Relaxed structures: Au3Ag

In Au3Ag, a fraction x of the Ag atoms was replaced by Li. Every composition used one cell of 8 atoms with 2 of these sites, and the atoms and the lattice relaxed.

Au3Ag (Fmmm), relaxed in r2SCAN (our DFT code):
{"group": "Fmmm", "cell": {"a": 5.823, "b": 5.824, "c": 8.233}, "sites": [["Ag", "4a", 0, 0, 0], ["Au", "4b", 0, 0, 0.5], ["Au", "8f", 0.25, 0.25, 0.25]]}

Au3Ag (started in Fmmm), relaxed in PBEsol (our DFT code) (doubtful: it relaxed to a cell whose proportions differ from the given one's by over 8%):
{"group": "I4/mmm", "cell": {"a": 4.06, "c": 8.198}, "sites": [["Ag", "2a", 0, 0, 0], ["Au", "2b", 0, 0, 0.5], ["Au", "4d", 0, 0.5, 0.25]]}

Au3Ag (Fmmm), relaxed in r2SCAN+SOC (our DFT code):
{"group": "Fmmm", "cell": {"a": 5.8, "b": 5.802, "c": 8.227}, "sites": [["Ag", "4a", 0, 0, 0], ["Au", "4b", 0, 0, 0.5], ["Au", "8f", 0.25, 0.25, 0.25]]}

Au3Ag (Fmmm), relaxed in mBEEF (VASP):
{"group": "Fmmm", "cell": {"a": 5.756, "b": 5.764, "c": 8.209}, "sites": [["Ag", "4a", 0, 0, 0], ["Au", "4b", 0, 0, 0.5], ["Au", "8f", 0.25, 0.25, 0.25]]}

Au6LiAg (Cmmm), relaxed in r2SCAN+SOC (our DFT code):
{"group": "Cmmm", "cell": {"a": 5.691, "b": 8.276, "c": 5.715}, "sites": [["Ag", "2c", 0, 0.5, 0.5], ["Au", "2b", 0, 0.5, 0], ["Au", "2d", 0, 0, 0.5], ["Au", "8m", 0.25, 0.25, 0.246], ["Li", "2a", 0, 0, 0]]}

Au6LiAg (Cmmm), relaxed in mBEEF (VASP):
{"group": "Cmmm", "cell": {"a": 5.634, "b": 8.242, "c": 5.666}, "sites": [["Ag", "2c", 0, 0.5, 0.5], ["Au", "2b", 0, 0.5, 0], ["Au", "2d", 0, 0, 0.5], ["Au", "8m", 0.25, 0.25, 0.2453], ["Li", "2a", 0, 0, 0]]}

Au6LiAg (Cmmm), relaxed in HSE06 (our DFT code):
{"group": "Cmmm", "cell": {"a": 5.689, "b": 8.304, "c": 5.792}, "sites": [["Ag", "2c", 0, 0.5, 0.5], ["Au", "2b", 0, 0.5, 0], ["Au", "2d", 0, 0, 0.5], ["Au", "8m", 0.25, 0.25, 0.2458], ["Li", "2a", 0, 0, 0]]}

Au3Li (Fmmm), relaxed in r2SCAN (our DFT code) (doubtful: two programs disagree under PBEsol):
{"group": "Fmmm", "cell": {"a": 5.61, "b": 5.613, "c": 8.342}, "sites": [["Au", "4b", 0, 0, 0.5], ["Au", "8f", 0.25, 0.25, 0.25], ["Li", "4a", 0, 0, 0]]}

Au3Li (Fmmm), relaxed in PBEsol (our DFT code) (doubtful: it relaxed to a cell whose proportions differ from the given one's by over 8%):
{"group": "Fmmm", "cell": {"a": 5.572, "b": 5.574, "c": 8.226}, "sites": [["Au", "4b", 0, 0, 0.5], ["Au", "8f", 0.25, 0.25, 0.25], ["Li", "4a", 0, 0, 0]]}

Au3Li (Fmmm), relaxed in mBEEF (VASP):
{"group": "Fmmm", "cell": {"a": 5.536, "b": 5.54, "c": 8.226}, "sites": [["Au", "4b", 0, 0, 0.5], ["Au", "8f", 0.25, 0.25, 0.25], ["Li", "4a", 0, 0, 0]]}
